Ti6PdSe2 (P-62m)

This crystal was derived from Zr6PdSe2 (P-62m) by replacing Zr by Ti.

Our DFT code relaxed the cell in r2SCAN, with our DFT code's soft PAW datasets, plane waves to 500 eV, Gaussian smearing of 0.1 eV. A copy was also relaxed with the hybrid HSE06 (our DFT code) and PBEsol (our DFT code).

Computing times, on virtual CPUs of a shared AMD EPYC server
Method | k-points | One run
r2SCAN (our DFT code) | 5×5×8 | 45 s on 1 CPU
PBEsol (our DFT code) | 5×5×8 | 21 s on 1 CPU
SCAN (VASP) | 5×5×8 | not given
HSE06 (our DFT code) | 5×5×8 | 76 s on 4 CPUs
HSEsol (our DFT code) | 5×5×8 | 94 s on 4 CPUs
One run is the wall time to compute the 9-atom cell from scratch, at fixed geometry with those k-points, plus any analysis of its bands, orbitals and charges, which differs between methods.

HSE06 tends to make a metal's bands too wide and its moments too large, so a GGA is often nearer to measurement. The density of states is a broadened average over interpolated bands, and can be 20% or more from the value at the Fermi level itself.

The crystal is hexagonal (P-62m). Its primitive cell in extended XYZ format, in Å:
9
Lattice="6.9753 0 0 -3.4877 6.0408 0 0 0 3.4648" pbc="T T T"
Se 0 4.027 1.732
Se 3.488 2.014 1.732
Ti 2.909 0 0
Ti 2.033 3.522 0
Ti -1.454 2.519 0
Ti 5.158 0 1.732
Ti 0.909 1.574 1.732
Ti -2.579 4.467 1.732
Pd 0 0 0

Property | Method and value
Formation energy (eV/atom) | r2SCAN gives −0.707, HSE06 gives −0.724, PBEsol gives −0.703
Volume per atom (Å³) | r2SCAN gives 16.22, HSE06 gives 16.01, PBEsol gives 15.79
Bulk modulus (GPa) | r2SCAN gives 142, HSE06 gives 148, PBEsol gives 146
Density of states at E_F (states/eV per atom) | r2SCAN gives 0.52, HSE06 gives 0.33, PBEsol gives 0.60
Shear modulus (GPa) | r2SCAN gives 69, HSE06 gives 76, PBEsol gives 69
Debye temperature from elasticity (K) | r2SCAN gives 435, HSE06 gives 455, PBEsol gives 432

It has no band gap in r2SCAN, and the states at the Fermi level are mainly Ti d. It has none in HSE06 or HSEsol either.

At 0 K, PBEsol finds no imaginary vibration at the zone centre.